Crystal record: Ru3P2 (P-3m1)

The starting structure is a calculated one from the Alexandria database (agm003194450).

r2SCAN: meta-GGA DFT (our DFT code), gave the structure
HSE06: hybrid DFT (our DFT code), relaxed for itself
PBEsol: plane-wave DFT (our DFT code), relaxed for itself

Computing times, on virtual CPUs of a shared AMD EPYC server
Method | k-points | One run
r2SCAN (our DFT code) | 11×11×7 | 38 s on 1 CPU
r2SCAN (VASP) | 11×11×7 | not given
PBEsol (our DFT code) | 11×11×7 | 22 s on 1 CPU
rSCAN (GPAW) | 11×11×7 | not given
MS0 (VASP) | 11×11×7 | not given
HSE06 (our DFT code) | 9×9×6 | 30 s on 4 CPUs
RPA@r2SCAN (VASP) | n/a | not given
One run is the wall time to compute the 5-atom cell from scratch, at fixed geometry with those k-points, plus any analysis of its bands, orbitals and charges, which differs between methods. The RPA's time for a cell covers about twenty starts of its program, on the primitive cell and several k-meshes, which count as one run.

The formation energy's elemental references include orthorhombic P. HSE06 tends to make a metal's bands too wide and its moments too large, so a GGA is often nearer to measurement. The density of states is a broadened average over interpolated bands, and can be 20% or more from the value at the Fermi level itself.

The crystal is trigonal (P-3m1). Its primitive cell in JSON:
{"lattice_angstrom": [[3.7908, 0.0, 0.0], [-1.8954, 3.2829, 0.0], [0.0, 0.0, 5.5274]], "species": ["P", "P", "Ru", "Ru", "Ru"], "fractional": [[0.3333, 0.6667, 0.7675], [0.6667, 0.3333, 0.2325], [0.0, 0.0, 0.0], [0.3333, 0.6667, 0.3376], [0.6667, 0.3333, 0.6624]]}

Formation energy (eV/atom): r2SCAN gives −0.560, HSE06 gives −0.695, PBEsol gives −0.545
Volume per atom (Å³): r2SCAN gives 13.76, HSE06 gives 13.46, PBEsol gives 13.51
Bulk modulus (GPa): HSE06 gives 259, PBEsol gives 249
Density of states at E_F (states/eV per atom): r2SCAN gives 0.47, HSE06 gives 0.33, PBEsol gives 0.54
Shear modulus (GPa): HSE06 gives 111, PBEsol gives 98
Debye temperature from elasticity (K): HSE06 gives 491, PBEsol gives 463

It has no band gap in r2SCAN, and the states at the Fermi level are mainly Ru d. It has none in HSE06 either.

At 0 K, r2SCAN finds no imaginary vibration at the zone centre. The RPA's numerical error is about 5 meV per atom in a crystal with a clear gap and 15 in one without, or at times three times that, so it doesn't resolve smaller differences. In RPA@r2SCAN (VASP), at the r2SCAN geometry, this crystal's formation energy from the elements is −0.436 eV/atom.